Orthorhombic V2SnPbH2 from first principles

V2SnPbH2 was modelled from VSnH (Cm; itself made from V2H by substitution) by replacing 50% of the Sn by Ge in an ordered pattern, then replacing Ge by Pb.

How was it computed?
GPAW relaxed the cell in PBEsol, with GPAW's PBE PAW data sets, plane waves to 550 eV, Gaussian smearing of 0.1 eV. That geometry also served for r2SCAN (VASP). A copy was also relaxed with the machine-learned potential PET-OMat-S.

Computing times, on virtual CPUs of a shared server
Method | k-points | One run
PBEsol (GPAW) | 12×11×7 | 2.3 min on 8 CPUs
r2SCAN (VASP) | 12×11×7 | not given
PET-OMat-S | n/a | under 1 s on 1 CPU
One run is the wall time to compute the 6-atom cell from scratch, at fixed geometry with those k-points, plus any analysis of its bands, orbitals and charges, which differs between methods.

Bulk V2SnPbH2 was computed with parallel spins. At its relaxed geometry under PBEsol, one antiparallel start ends within 15 meV per magnetic atom, so the true order is left open.

Where are the atoms?
The crystal is orthorhombic (Pmm2). Its primitive cell in extended XYZ format, in Å:
6
Lattice="0 3.245 0 0.316 0 -4.2469 -5.607 0 -0.4172" pbc="T T T"
H 0.261 0 -3.539
H -2.536 1.622 -3.747
V -1.575 0 -3.676
V -4.442 1.622 -3.889
Pb -3.634 0 -1.694
Sn -0.827 1.622 -1.485

What does the calculation predict?
Method | Formation energy (eV/atom) | Spin moment per atom (μB) | Volume per atom (Å³) | Bulk modulus (GPa)
PBEsol | 0.053 | 0.33 | 12.95 | n/a
PET-OMat-S | 0.139 | n/a | 13.58 | 79
r2SCAN | n/a | 0.58 | n/a | n/a

It has no band gap in PBEsol, and the states at the Fermi level are mainly V d. LDA in the program VASP disagrees on the spin moment per atom, giving 0.00 μB.

What is known of its stability?
At 0 K, PET-OMat-S finds no imaginary vibration in a supercell of 24 atoms. In PBEsol it is unstable against its elements.